Computed properties of Sc2Rh4CdAl (P4/mmm)

Sc2Rh4CdAl was built from Sc2Rh4InAl (P4/mmm) by replacing In by Tl, then replacing Tl by Cd.

Method
The geometry is from r2SCAN (our DFT code, 500 eV cutoff) under symmetry constraints. Values from the hybrid HSE06 (our DFT code), PBEsol (our DFT code) and the machine-learned potential MACE-MPA-0 follow a separate relaxation.

Computing times, on virtual CPUs of a shared AMD EPYC server
Method | k-points | One run
r2SCAN (our DFT code) | 8×8×6 | 63 s on 1 CPU
PBEsol (our DFT code) | 8×8×6 | 50 s on 1 CPU
rSCAN (VASP) | 8×8×6 | not given
HSE06 (our DFT code) | 7×7×5 | 1.8 min on 4 CPUs
MACE-MPA-0 | n/a | under 1 s on 1 CPU
One run is the wall time to compute the 8-atom cell from scratch, at fixed geometry with those k-points, plus any analysis of its bands, orbitals and charges, which differs between methods.

HSE06 tends to make a metal's bands too wide and its moments too large, so a GGA is often nearer to measurement. The density of states is a broadened average over interpolated bands, and can be 20% or more from the value at the Fermi level itself.

Properties
Property | Method and value
Formation energy (eV/atom) | r2SCAN gives −0.935, HSE06 gives −1.103, PBEsol gives −0.855, MACE-MPA-0 gives −0.860
Volume per atom (Å³) | r2SCAN gives 15.53, HSE06 gives 15.47, PBEsol gives 15.25, MACE-MPA-0 gives 15.91
Bulk modulus (GPa) | r2SCAN gives 166, PBEsol gives 170, MACE-MPA-0 gives 153
Density of states at E_F (states/eV per atom) | r2SCAN gives 0.31, HSE06 gives 0.25, PBEsol gives 0.33
Shear modulus (GPa) | r2SCAN gives 76, PBEsol gives 77, MACE-MPA-0 gives 66
Debye temperature from elasticity (K) | r2SCAN gives 398, PBEsol gives 399, MACE-MPA-0 gives 372

It has no band gap in r2SCAN, and the states at the Fermi level are mainly Rh d and Sc d. It has none in HSE06 either.

Stability
At 0 K, PBEsol finds no imaginary vibration at the zone centre.

Structure
The crystal is tetragonal (P4/mmm). Its primitive cell in extended XYZ format, in Å:
8
Lattice="4.4264 0 0 0 4.4264 0 0 0 6.3395" pbc="T T T"
Al 2.213 2.213 0
Sc 0 0 0
Sc 2.213 2.213 3.17
Rh 0 2.213 1.494
Rh 0 2.213 4.846
Rh 2.213 0 1.494
Rh 2.213 0 4.846
Cd 0 0 3.17